Crystal record: TiNiCuAl (P63mc)

TiNiCuAl was built from ZrNiCuAl (P63mc) by replacing Zr by Ti.

Method
r2SCAN: meta-GGA DFT, gave the structure
HSE06: hybrid DFT, relaxed for itself
PBEsol: plane-wave DFT, relaxed for itself

Computing times, on virtual CPUs of a shared AMD EPYC server
Method | k-points | One run
r2SCAN | 10×10×4 | 65 s on 1 CPU
PBEsol | 10×10×4 | 34 s on 1 CPU
r2SCAN+rVV10 | 10×10×4 | 39 s on 1 CPU
HSE06 | 8×8×3 | 44 s on 4 CPUs
HISS | 8×8×3 | 72 s on 2 CPUs
One run is the wall time to compute the 8-atom cell from scratch, at fixed geometry with those k-points, plus any analysis of its bands, orbitals and charges, which differs between methods.

The properties listed below are for a state with no moment on Ni. The resistivity is only the part that phonons cause in a perfect, ordered crystal, by the Boltzmann equation with harmonic phonons and no thermal expansion. In tests, half of 74 compounds measured 1.1 to 2 times r2SCAN's value, or 1.2 to 2.1 times PBEsol's, in part from their defects. A quarter measured more, carbides often several times as much, and a few about a third less than was computed. The mean over directions is the inverse of the mean conductivity, and is near a polycrystal's value. HSE06 tends to make a metal's bands too wide and its moments too large, so a GGA is often nearer to measurement.

Structure
{"space_group": "P63mc (No. 186)", "abc_angstrom": [4.058, 4.058, 7.542], "angles": [90, 90, 120], "sites": [["Al", "2a", 0, 0, 0.2656], ["Ni", "2b", 0.3333, 0.6667, 0.3338], ["Cu", "2b", 0.6667, 0.3333, 0.1631], ["Ti", "2b", 0.6667, 0.3333, 0.4993]]}

Stability
At 0 K, r2SCAN finds no imaginary vibration in a supercell of 256 atoms.

Properties
Property | Method and value
Formation energy (eV/atom) | r2SCAN gives −0.441, HSE06 gives −0.410, PBEsol gives −0.437
Volume per atom (Å³) | r2SCAN gives 13.44, HSE06 gives 13.47, PBEsol gives 13.29
Resistivity from phonons at 300 K (mean over directions), in μΩ cm | r2SCAN gives 61.5, PBEsol gives 52.6
Bulk modulus (GPa) | PBEsol gives 158

It has no band gap in r2SCAN, and the states at the Fermi level are mainly Ti d and Ni d. It has none in HSE06 or HISS either. The force field EAM disagrees on the bulk modulus, giving 78 GPa.